Relaxed structures: Ge2SeTe

The amount of Br in a sheet of strained Ge2SeTe was varied, by putting it in place of one Se atom in cells of 36 and 16 atoms. In each cell the atoms relaxed at a fixed lattice.

A sheet of Ge2SeTe, under +0.75% of biaxial strain in its plane, relaxed in PBEsol (GPAW):
4
Lattice="4.2155 0 0 0 4.0796 0 0 0 15.7761" pbc="T T F"
Te 3.381 0 6.402
Ge 1.449 2.04 6.742
Ge 3.713 0 9.092
Se 1.24 2.04 9.223

A sheet of Ge2SeTe, under +0.75% of biaxial strain in its plane, relaxed in HSE06 (VASP):
4
Lattice="4.2155 0 0 0 4.0796 0 0 0 15.7761" pbc="T T F"
Te 3.361 0 6.415
Ge 1.466 2.04 6.727
Ge 3.733 0 9.115
Se 1.223 2.04 9.203

Br substituting for Se in a sheet of Ge2SeTe, under +0.75% of biaxial strain in its plane, 11.1% Br, relaxed in PBEsol (GPAW):
36
Lattice="12.6464 0 0 0 12.2389 0 0 0 15.7761" pbc="T T F"
Te 7.601 0.006 6.341
Te 7.601 4.073 6.341
Te 7.62 8.159 6.32
Te 11.813 8.159 6.338
Te 11.835 4.083 6.414
Te 11.835 12.236 6.414
Te 3.386 4.086 6.509
Te 3.401 8.159 6.461
Te 3.386 12.232 6.509
Ge 5.649 2.04 6.744
Ge 9.869 2.04 6.701
Ge 5.657 6.1 6.704
Ge 9.862 6.114 6.666
Ge 5.657 10.218 6.704
Ge 9.862 10.204 6.666
Ge 1.419 6.149 6.768
Ge 1.419 10.17 6.768
Ge 1.438 2.04 6.866
Ge 7.879 0.074 9.039
Ge 7.879 4.006 9.039
Ge 7.897 8.159 8.986
Ge 11.884 4.4 9.1
Ge 3.836 8.159 9.135
Ge 12.054 8.159 9.054
Ge 11.884 11.919 9.1
Se 5.551 2.04 9.248
Se 9.627 2.04 9.184
Ge 3.874 4.155 9.181
Se 9.694 6.062 9.173
Se 5.609 6.158 9.206
Se 5.609 10.16 9.206
Se 9.694 10.256 9.173
Ge 3.874 12.163 9.181
Se 1.136 6.18 9.25
Se 1.136 10.139 9.25
Br 1.376 2.04 9.393

Br substituting for Se in a sheet of Ge2SeTe, under +0.75% of biaxial strain in its plane, 11.1% Br, relaxed in HSE06 (VASP):
36
Lattice="12.6464 0 0 0 12.2389 0 0 0 15.7761" pbc="T T F"
Te 7.566 0.009 6.342
Te 7.566 4.071 6.342
Te 7.592 8.159 6.324
Te 11.783 8.159 6.33
Te 11.818 0 6.407
Te 11.818 4.08 6.407
Te 3.375 8.159 6.51
Te 3.356 4.086 6.561
Ge 9.885 6.111 6.636
Ge 9.885 10.208 6.636
Te 3.356 12.232 6.561
Ge 5.663 2.04 6.744
Ge 9.902 2.04 6.657
Ge 5.674 6.103 6.701
Ge 5.674 10.216 6.701
Ge 1.44 6.147 6.755
Ge 1.44 10.171 6.755
Ge 1.449 2.04 6.889
Ge 7.919 0.069 9.041
Ge 7.919 4.011 9.041
Ge 7.875 8.159 8.998
Se 9.632 2.04 9.128
Ge 11.889 4.406 9.107
Se 9.683 6.044 9.134
Ge 12.045 8.159 9.051
Se 9.683 10.274 9.134
Ge 11.889 11.912 9.107
Se 5.538 2.04 9.242
Ge 3.902 4.129 9.234
Se 1.096 6.192 9.221
Se 5.619 6.16 9.195
Ge 3.899 8.159 9.185
Se 1.096 10.126 9.221
Se 5.619 10.159 9.195
Ge 3.902 12.19 9.234
Br 1.355 2.04 9.408

Br substituting for Se in a sheet of Ge2SeTe, under +0.75% of biaxial strain in its plane, 25% Br, relaxed in PBEsol (GPAW):
16
Lattice="4.2155 8.1593 0 -8.4309 0 0 0 0 15.7761" pbc="T T F"
Te -4.914 4.082 6.41
Te -0.729 4.082 6.411
Te -0.699 8.157 6.41
Te 3.487 8.157 6.411
Ge -7.04 2.04 6.724
Ge 1.393 6.064 6.703
Ge -2.823 6.175 6.703
Ge -2.824 2.04 6.758
Ge -4.623 4.212 9.092
Ge -1.026 4.212 9.091
Ge -0.408 8.027 9.092
Ge 3.19 8.027 9.091
Br -7.04 2.04 9.241
Se 1.39 6.083 9.215
Se -2.825 6.156 9.215
Se -2.825 2.04 9.269

Br substituting for Se in a sheet of Ge2SeTe, under +0.75% of biaxial strain in its plane, 25% Br, relaxed in HSE06 (VASP):
16
Lattice="4.2155 8.1593 0 -8.4309 0 0 0 0 15.7761" pbc="T T F"
Te -4.918 4.082 6.425
Te -0.727 4.082 6.427
Te -0.703 8.156 6.425
Te 3.488 8.157 6.427
Ge -7.04 2.04 6.702
Ge 1.392 6.081 6.694
Ge -2.824 6.158 6.694
Ge -2.824 2.04 6.769
Ge -4.686 4.232 9.104
Ge -0.961 4.231 9.106
Ge -0.471 8.007 9.104
Ge 3.254 8.008 9.106
Br -7.04 2.04 9.209
Se -2.824 6.097 9.194
Se 1.392 6.142 9.194
Se -2.824 2.04 9.258
